Tetragonal Ga9SnBi2 from first principles

Ga9SnBi2 was derived from In9SnBi2 (P4/mmm) by replacing In by Ga.

Structure relaxed by PBEsol in the program VASP. Relaxed separately: the machine-learned potential PET-OMat-S.

Computing times, on virtual CPUs of a shared Intel Xeon server
Method | k-points | One run
PBEsol (VASP) | 8×8×3 | 2.4 min on 4 CPUs
r2SCAN (VASP) | 8×8×3 | 3.4 min on 6 CPUs
PET-OMat-S | n/a | under 1 s on 1 CPU
One run is the wall time to compute the 12-atom cell from scratch, at fixed geometry with those k-points, plus any analysis of its bands, orbitals and charges, which differs between methods.

A machine-learned potential finds that this structure, once disturbed, distorts and gains at least 16 meV per atom. The density of states is a broadened average over interpolated bands, and can be 20% or more from the value at the Fermi level itself.

data_Ga9SnBi2
_symmetry_space_group_name_H-M 'P4/mmm'
_symmetry_Int_Tables_number 123
_cell_length_a 4.264
_cell_length_b 4.264
_cell_length_c 14.095
_cell_angle_alpha 90
_cell_angle_beta 90
_cell_angle_gamma 90
loop_
_atom_site_label
_atom_site_fract_x
_atom_site_fract_y
_atom_site_fract_z
Ga1 0 0 0
Ga2 0 0.5 0.5
Ga3 0 0 0.3002
Ga4 0 0.5 0.1564
Sn1 0.5 0.5 0
Bi1 0.5 0.5 0.3366

Method | Formation energy (eV/atom) | Volume per atom (Å³) | Bulk modulus (GPa) | Density of states within 0.4 eV of E_F (states/eV per atom)
PBEsol | 0.073 | 21.36 | n/a | 0.43
PET-OMat-S | 0.080 | 22.97 | 42 | n/a

It has no band gap in PBEsol, and the states at the Fermi level are mainly Ga p and Ga s.

At 0 K, PET-OMat-S finds a vibration that is very soft or unstable. In PBEsol it is unstable against its elements.